Relaxed structures: ZnSe

Superlattices of ZnSe and MgSe were built with (001) interfaces. Each has n planes of Zn and then n of Mg, and n was varied. Each stands free: its atoms and lattice relaxed, so the two kinds of layer share one in-plane lattice. The two pure crystals are given unstrained, in the same structure.

ZnSe (F-43m), relaxed in rSCAN (VASP):
{"group": "F-43m", "cell": {"a": 5.665}, "sites": [["Se", "4c", 0.25, 0.25, 0.25], ["Zn", "4a", 0, 0, 0]]}

MgZnSe2 (P-4m2), 1 + 1 superlattice, relaxed in r2SCAN (VASP):
{"group": "P-4m2", "cell": {"a": 4.095, "c": 5.827}, "sites": [["Mg", "1a", 0, 0, 0], ["Se", "2g", 0, 0.5, 0.7379], ["Zn", "1c", 0.5, 0.5, 0.5]]}

MgZnSe2 (P-4m2), 1 + 1 superlattice, relaxed in PBEsol (VASP):
{"group": "P-4m2", "cell": {"a": 4.08, "c": 5.826}, "sites": [["Mg", "1a", 0, 0, 0], ["Se", "2g", 0, 0.5, 0.7358], ["Zn", "1c", 0.5, 0.5, 0.5]]}

MgZnSe2 (P-4m2), 1 + 1 superlattice, relaxed in LDA (GPAW):
{"group": "P-4m2", "cell": {"a": 4.024, "c": 5.761}, "sites": [["Mg", "1a", 0, 0, 0], ["Se", "2g", 0, 0.5, 0.7347], ["Zn", "1c", 0.5, 0.5, 0.5]]}

MgZnSe2 (P-4m2), 1 + 1 superlattice, relaxed in rSCAN (VASP):
{"group": "P-4m2", "cell": {"a": 4.095, "c": 5.826}, "sites": [["Mg", "1a", 0, 0, 0], ["Se", "2g", 0, 0.5, 0.7378], ["Zn", "1c", 0.5, 0.5, 0.5]]}

MgZnSe2 (P-4m2), 2 + 2 superlattice, relaxed in r2SCAN (VASP):
{"group": "P-4m2", "cell": {"a": 4.093, "c": 11.653}, "sites": [["Mg", "2g", 0, 0.5, 0.1313], ["Se", "1a", 0, 0, 0], ["Se", "1d", 0, 0, 0.5], ["Se", "2f", 0.5, 0.5, 0.2625], ["Zn", "2g", 0, 0.5, 0.6187]]}

MgZnSe2 (P-4m2), 2 + 2 superlattice, relaxed in PBEsol (VASP):
{"group": "P-4m2", "cell": {"a": 4.078, "c": 11.648}, "sites": [["Mg", "2g", 0, 0.5, 0.1322], ["Se", "1a", 0, 0, 0], ["Se", "1d", 0, 0, 0.5], ["Se", "2f", 0.5, 0.5, 0.2644], ["Zn", "2g", 0, 0.5, 0.6178]]}

MgZnSe2 (P-4m2), 3 + 3 superlattice, relaxed in r2SCAN (VASP):
{"group": "P-4m2", "cell": {"a": 4.091, "c": 17.492}, "sites": [["Mg", "1b", 0.5, 0.5, 0], ["Mg", "2e", 0, 0, 0.1752], ["Se", "2g", 0, 0.5, 0.0876], ["Se", "2g", 0, 0.5, 0.421], ["Se", "2g", 0, 0.5, 0.7374], ["Zn", "1d", 0, 0, 0.5], ["Zn", "2f", 0.5, 0.5, 0.3418]]}

MgZnSe2 (P-4m2), 3 + 3 superlattice, relaxed in PBEsol (VASP):
{"group": "P-4m2", "cell": {"a": 4.077, "c": 17.481}, "sites": [["Mg", "1b", 0.5, 0.5, 0], ["Mg", "2e", 0, 0, 0.1763], ["Se", "2g", 0, 0.5, 0.0882], ["Se", "2g", 0, 0.5, 0.4216], ["Se", "2g", 0, 0.5, 0.7355], ["Zn", "1d", 0, 0, 0.5], ["Zn", "2f", 0.5, 0.5, 0.3431]]}

MgZnSe2 (P-4m2), 4 + 4 superlattice, relaxed in r2SCAN (VASP):
{"group": "P-4m2", "cell": {"a": 4.09, "c": 23.325}, "sites": [["Mg", "2g", 0, 0.5, 0.1972], ["Mg", "2g", 0, 0.5, 0.9343], ["Se", "1b", 0.5, 0.5, 0], ["Se", "1c", 0.5, 0.5, 0.5], ["Se", "2e", 0, 0, 0.1315], ["Se", "2e", 0, 0, 0.3815], ["Se", "2f", 0.5, 0.5, 0.2628], ["Zn", "2g", 0, 0.5, 0.4407], ["Zn", "2g", 0, 0.5, 0.6778]]}

MgZnSe2 (P-4m2), 4 + 4 superlattice, relaxed in PBEsol (VASP):
{"group": "P-4m2", "cell": {"a": 4.076, "c": 23.307}, "sites": [["Mg", "2g", 0, 0.5, 0.1984], ["Mg", "2g", 0, 0.5, 0.9339], ["Se", "1b", 0.5, 0.5, 0], ["Se", "1c", 0.5, 0.5, 0.5], ["Se", "2e", 0, 0, 0.1323], ["Se", "2e", 0, 0, 0.3823], ["Se", "2f", 0.5, 0.5, 0.2645], ["Zn", "2g", 0, 0.5, 0.4412], ["Zn", "2g", 0, 0.5, 0.6766]]}

MgSe (F-43m), relaxed in rSCAN (VASP):
{"group": "F-43m", "cell": {"a": 5.935}, "sites": [["Mg", "4a", 0, 0, 0], ["Se", "4c", 0.25, 0.25, 0.25]]}
